Relaxed structures: ZrTiPd14

One point defect at a time was put into ZrTiPd14: Pd vacancy (site 1 of 5); Pd vacancy (site 2 of 5); Pd vacancy (site 4 of 5). The perfect cell has 32 atoms. Its lattice was held, and the atoms relaxed.

ZrTiPd14 (P4/mmm), relaxed in r2SCAN:
{"group": "P4/mmm", "cell": {"a": 5.559, "c": 7.873}, "sites": [["Pd", "1b", 0, 0, 0.5], ["Pd", "1d", 0.5, 0.5, 0.5], ["Pd", "2e", 0, 0.5, 0.5], ["Pd", "2f", 0, 0.5, 0], ["Pd", "8r", 0.2528, 0.2528, 0.2455], ["Ti", "1c", 0.5, 0.5, 0], ["Zr", "1a", 0, 0, 0]]}

ZrTiPd14 (P4/mmm), relaxed in PBEsol:
{"group": "P4/mmm", "cell": {"a": 5.515, "c": 7.808}, "sites": [["Pd", "1b", 0, 0, 0.5], ["Pd", "1d", 0.5, 0.5, 0.5], ["Pd", "2e", 0, 0.5, 0.5], ["Pd", "2f", 0, 0.5, 0], ["Pd", "8r", 0.2526, 0.2526, 0.2467], ["Ti", "1c", 0.5, 0.5, 0], ["Zr", "1a", 0, 0, 0]]}

A neutral Pd vacancy (site 1 of 5) in ZrTiPd14 (P4/mmm), 32-atom cell, relaxed in r2SCAN:
{"group": "I4/mmm", "cell": {"a": 7.861, "c": 15.745}, "sites": [["Pd", "2b", 0, 0, 0.5], ["Pd", "4c", 0, 0.5, 0], ["Pd", "8f", 0.25, 0.25, 0.25], ["Pd", "8h", 0.2486, 0.2486, 0], ["Pd", "16n", 0, 0.2519, 0.1264], ["Pd", "16n", 0, 0.2534, 0.373], ["Ti", "4d", 0, 0.5, 0.25], ["Zr", "4e", 0, 0, 0.2497]]}

A neutral Pd vacancy (site 1 of 5) in ZrTiPd14 (P4/mmm), 32-atom cell, relaxed in PBEsol:
{"group": "I4/mmm", "cell": {"a": 7.799, "c": 15.615}, "sites": [["Pd", "2b", 0, 0, 0.5], ["Pd", "4c", 0, 0.5, 0], ["Pd", "8f", 0.25, 0.25, 0.25], ["Pd", "8h", 0.2489, 0.2489, 0], ["Pd", "16n", 0, 0.2516, 0.1257], ["Pd", "16n", 0, 0.2534, 0.3736], ["Ti", "4d", 0, 0.5, 0.25], ["Zr", "4e", 0, 0, 0.2496]]}

A neutral Pd vacancy (site 2 of 5) in ZrTiPd14 (P4/mmm), 32-atom cell, relaxed in r2SCAN:
{"group": "I4/mmm", "cell": {"a": 7.861, "c": 15.745}, "sites": [["Pd", "2a", 0, 0, 0], ["Pd", "4c", 0, 0.5, 0], ["Pd", "8f", 0.25, 0.25, 0.25], ["Pd", "8h", 0.2493, 0.2493, 0.5], ["Pd", "16n", 0, 0.2458, 0.3743], ["Pd", "16n", 0, 0.2478, 0.1271], ["Ti", "4e", 0, 0, 0.2515], ["Zr", "4d", 0, 0.5, 0.25]]}

A neutral Pd vacancy (site 2 of 5) in ZrTiPd14 (P4/mmm), 32-atom cell, relaxed in PBEsol:
{"group": "I4/mmm", "cell": {"a": 7.799, "c": 15.615}, "sites": [["Pd", "2a", 0, 0, 0], ["Pd", "4c", 0, 0.5, 0], ["Pd", "8f", 0.25, 0.25, 0.25], ["Pd", "8h", 0.2495, 0.2495, 0.5], ["Pd", "16n", 0, 0.2459, 0.375], ["Pd", "16n", 0, 0.2479, 0.1264], ["Ti", "4e", 0, 0, 0.2514], ["Zr", "4d", 0, 0.5, 0.25]]}

A neutral Pd vacancy (site 4 of 5) in ZrTiPd14 (P4/mmm), 32-atom cell, relaxed in r2SCAN:
{"group": "Fmmm", "cell": {"a": 11.118, "b": 11.118, "c": 15.745}, "sites": [["Pd", "4b", 0, 0, 0.5], ["Pd", "8c", 0, 0.25, 0.25], ["Pd", "8d", 0.25, 0, 0.25], ["Pd", "8e", 0.25, 0.25, 0], ["Pd", "8f", 0.25, 0.25, 0.25], ["Pd", "8i", 0, 0, 0.2495], ["Pd", "32p", 0.121, 0.1245, 0.1202], ["Pd", "32p", 0.1244, 0.1267, 0.3776], ["Ti", "8h", 0, 0.2499, 0], ["Zr", "8g", 0.2429, 0, 0]]}

A neutral Pd vacancy (site 4 of 5) in ZrTiPd14 (P4/mmm), 32-atom cell, relaxed in PBEsol:
{"group": "Fmmm", "cell": {"a": 11.03, "b": 11.03, "c": 15.615}, "sites": [["Pd", "4b", 0, 0, 0.5], ["Pd", "8c", 0, 0.25, 0.25], ["Pd", "8d", 0.25, 0, 0.25], ["Pd", "8e", 0.25, 0.25, 0], ["Pd", "8f", 0.25, 0.25, 0.25], ["Pd", "8i", 0, 0, 0.2499], ["Pd", "32p", 0.1213, 0.1247, 0.1214], ["Pd", "32p", 0.1245, 0.1266, 0.3772], ["Ti", "8h", 0, 0.2491, 0], ["Zr", "8g", 0.2422, 0, 0]]}
